Computed properties of Hf4TiSe5Te5 (P3m1)

Hf4TiSe5Te5 was derived from Hf4ZrSe5Te5 (P3m1; itself made from HfSe2 by substitution) by replacing Zr by Ti.

VASP relaxed the cell in r2SCAN+rVV10, with PBE PAW potentials (Ti_sv, Se, Te, Hf_pv), a 450 eV cutoff, Gaussian smearing of 0.1 eV. That geometry also served for the hybrid HSE06 (VASP). A copy was also relaxed with rev-vdW-DF2 (VASP).

Computing times, on virtual CPUs of a shared Intel Xeon server
Method | k-points | One run
r2SCAN+rVV10 (VASP) | 9×9×1 | 5.2 min on 6 CPUs
rev-vdW-DF2 (VASP) | 9×9×1 | 5 min on 8 CPUs
HSE06 (VASP) | 8×8×1 | 18 min on 16 CPUs
One run is the wall time to compute the 15-atom cell from scratch, at fixed geometry with those k-points, plus any analysis of its bands, orbitals and charges, which differs between methods. HSE06 (VASP) takes its exact exchange from every second k-point along each axis.

HSE06 tends to make a metal's bands too wide and its moments too large, so a GGA is often nearer to measurement. The density of states is a broadened average over interpolated bands, and can be 20% or more from the value at the Fermi level itself.

Property | Method and value
Formation energy (eV/atom) | r2SCAN+rVV10 gives −1.211, rev-vdW-DF2 gives −1.041
Volume per atom (Å³) | r2SCAN+rVV10 gives 27.38, rev-vdW-DF2 gives 26.71
Density of states within 0.4 eV of E_F (states/eV per atom) | r2SCAN+rVV10 gives 0.26, HSE06 gives 0.18, rev-vdW-DF2 gives 0.33

It has no band gap in r2SCAN+rVV10, and the states at the Fermi level are mainly Ti d and Hf d. It has none in HSE06 either.

The crystal is trigonal (P3m1). Its primitive cell in fractional coordinates:
a, b, c = 3.817, 3.817, 32.554 Å; α, β, γ = 90°, 90°, 120°
Se 0.6667 0.3333 0.1519
Se 0.6667 0.3333 0.5475
Se 0.3333 0.6667 0.4531
Se 0.6667 0.3333 0.7494
Se 0.3333 0.6667 0.8433
Ti 0 0 0.4124
Te 0.3333 0.6667 0.0535
Te 0.6667 0.3333 0.3583
Te 0.3333 0.6667 0.2543
Te 0.3333 0.6667 0.6498
Te 0.6667 0.3333 0.942
Hf 0 0 0.9977
Hf 0 0 0.1976
Hf 0 0 0.5929
Hf 0 0 0.7963